Relaxed structures: IrRhGe4

Films of IrRhGe4 were cut with (010) or (100) faces. Each has the bulk's composition, and bare surfaces. Indices refer to the conventional cell of the ordered crystal (Fddd). On the cubic axes of the simpler crystal in which Rh and Ir aren't told apart, (010) is of the type {110} and (100) is of the type {110}. The in-plane lattice was held at the bulk's, and all atoms relaxed.

IrRhGe4 (I41/amd), relaxed in PBEsol:
{"group": "I4_1/amd", "origin": 2, "cell": {"a": 5.873, "c": 11.834}, "sites": [["Ge", "16f", 0.2482, 0, 0], ["Ir", "4b", 0, 0.25, 0.375], ["Rh", "4a", 0, 0.25, 0.875]]}

IrRhGe4 (I41/amd), relaxed in r2SCAN+SOC:
{"group": "I4_1/amd", "origin": 2, "cell": {"a": 5.885, "c": 11.867}, "sites": [["Ge", "16f", 0.2488, 0, 0], ["Ir", "4b", 0, 0.25, 0.375], ["Rh", "4a", 0, 0.25, 0.875]]}

The (010) surface of IrRhGe4 (I41/amd), 8.3 Å film, relaxed in r2SCAN:
24
Lattice="7.2447 0.0128 0 -2.4695 6.8108 0 0 0 19.2728" pbc="T T F"
Ge 2.956 4.294 6.485
Ge 0.584 5.935 6.485
Ge 0.703 0.778 6.611
Rh 3.005 1.709 6.562
Ge 5.307 2.64 6.611
Ir -1.852 5.108 6.596
Ir -0.617 1.703 8.514
Ge 4.186 0.845 8.569
Ge 1.824 2.573 8.569
Ge -0.6 4.266 8.563
Ge 4.14 5.963 8.563
Rh 1.77 5.114 8.657
Rh -1.852 5.108 10.615
Ge 0.564 0.839 10.704
Ge 5.446 2.579 10.704
Ge 3.022 4.272 10.71
Ge 0.518 5.957 10.71
Ir 3.005 1.709 10.759
Ge 4.325 0.784 12.661
Rh -0.617 1.703 12.711
Ge 1.685 2.634 12.661
Ir 1.77 5.114 12.677
Ge -0.666 4.287 12.788
Ge 4.207 5.942 12.788

The (010) surface of IrRhGe4 (I41/amd), 8.3 Å film, relaxed in PBEsol:
24
Lattice="7.2304 0.0097 0 -2.4676 6.7963 0 0 0 19.2728" pbc="T T F"
Ge 2.968 4.264 6.505
Ge 0.561 5.94 6.505
Ge 0.694 0.784 6.607
Rh 2.998 1.704 6.579
Ge 5.303 2.624 6.607
Ir -1.851 5.097 6.615
Ir -0.617 1.699 8.534
Ge 4.183 0.842 8.577
Ge 1.814 2.566 8.577
Ge -0.605 4.256 8.584
Rh 1.765 5.102 8.635
Ge 4.134 5.948 8.584
Rh -1.851 5.097 10.638
Ge 0.567 0.837 10.696
Ir 2.998 1.704 10.738
Ge 5.429 2.571 10.696
Ge 3.011 4.261 10.689
Ge 0.518 5.943 10.689
Ge 4.309 0.788 12.666
Rh -0.617 1.699 12.694
Ge 1.688 2.619 12.666
Ir 1.765 5.102 12.658
Ge -0.647 4.259 12.768
Ge 4.176 5.945 12.768

The (100) surface of IrRhGe4 (I41/amd), 8.3 Å film, relaxed in r2SCAN:
24
Lattice="7.2444 -0.0171 0 -2.4419 6.8205 0 0 0 19.2186" pbc="T T F"
Ge 4.194 0.871 6.458
Ge 1.829 2.522 6.458
Rh 1.791 5.107 6.535
Ir -0.61 1.705 6.57
Ge -0.516 4.186 6.583
Ge 4.098 6.028 6.583
Ge 0.639 0.857 8.536
Ge 5.385 2.536 8.536
Ge 2.969 4.238 8.542
Ir -1.831 5.115 8.487
Ge 0.613 5.976 8.542
Rh 3.012 1.697 8.63
Rh -0.61 1.705 10.589
Ge 4.261 0.849 10.683
Ge 1.763 2.545 10.683
Ge -0.654 4.247 10.677
Ir 1.791 5.107 10.731
Ge 4.235 5.967 10.677
Ir 3.012 1.697 12.648
Ge 3.106 4.177 12.636
Ge 0.475 6.036 12.636
Rh -1.831 5.115 12.683
Ge 0.572 0.88 12.761
Ge 5.451 2.514 12.761

The (100) surface of IrRhGe4 (I41/amd), 8.3 Å film, relaxed in PBEsol:
24
Lattice="7.2294 -0.0212 0 -2.4408 6.805 0 0 0 19.2186" pbc="T T F"
Ge 4.204 0.848 6.476
Ge 1.806 2.533 6.476
Ir -0.61 1.701 6.586
Ge -0.525 4.184 6.579
Rh 1.784 5.093 6.55
Ge 4.093 6.003 6.579
Ge 2.965 4.226 8.549
Ir -1.831 5.104 8.508
Ge 0.604 5.96 8.549
Ge 0.632 0.855 8.557
Rh 3.005 1.691 8.608
Ge 5.377 2.526 8.557
Rh -0.61 1.701 10.611
Ge 4.246 0.845 10.662
Ge 1.763 2.537 10.662
Ge -0.65 4.237 10.67
Ir 1.784 5.093 10.71
Ge 4.218 5.949 10.67
Ir 3.005 1.691 12.632
Ge 3.09 4.173 12.639
Ge 0.478 6.013 12.639
Ge 0.589 0.859 12.742
Ge 5.42 2.523 12.742
Rh -1.831 5.104 12.668

The (100) surface of IrRhGe4 (I41/amd), 8.3 Å film, relaxed in r2SCAN+SOC:
24
Lattice="7.2474 -0.0216 0 -2.4471 6.8218 0 0 0 19.2186" pbc="T T F"
Ge 4.201 0.866 6.458
Ge 1.823 2.523 6.458
Rh 1.788 5.106 6.536
Ir -0.612 1.705 6.574
Ge -0.519 4.184 6.589
Ge 4.096 6.027 6.589
Ge 0.639 0.856 8.541
Ge 5.385 2.533 8.541
Ge 2.966 4.235 8.544
Ir -1.835 5.116 8.492
Ge 0.61 5.976 8.544
Rh 3.012 1.695 8.626
Rh -0.612 1.705 10.593
Ge 4.262 0.846 10.678
Ge 1.762 2.544 10.678
Ge -0.657 4.246 10.675
Ir 1.788 5.106 10.726
Ge 4.234 5.965 10.675
Ir 3.012 1.695 12.645
Ge 3.105 4.174 12.63
Ge 0.472 6.037 12.63
Rh -1.835 5.116 12.682
Ge 0.577 0.877 12.761
Ge 5.447 2.513 12.761
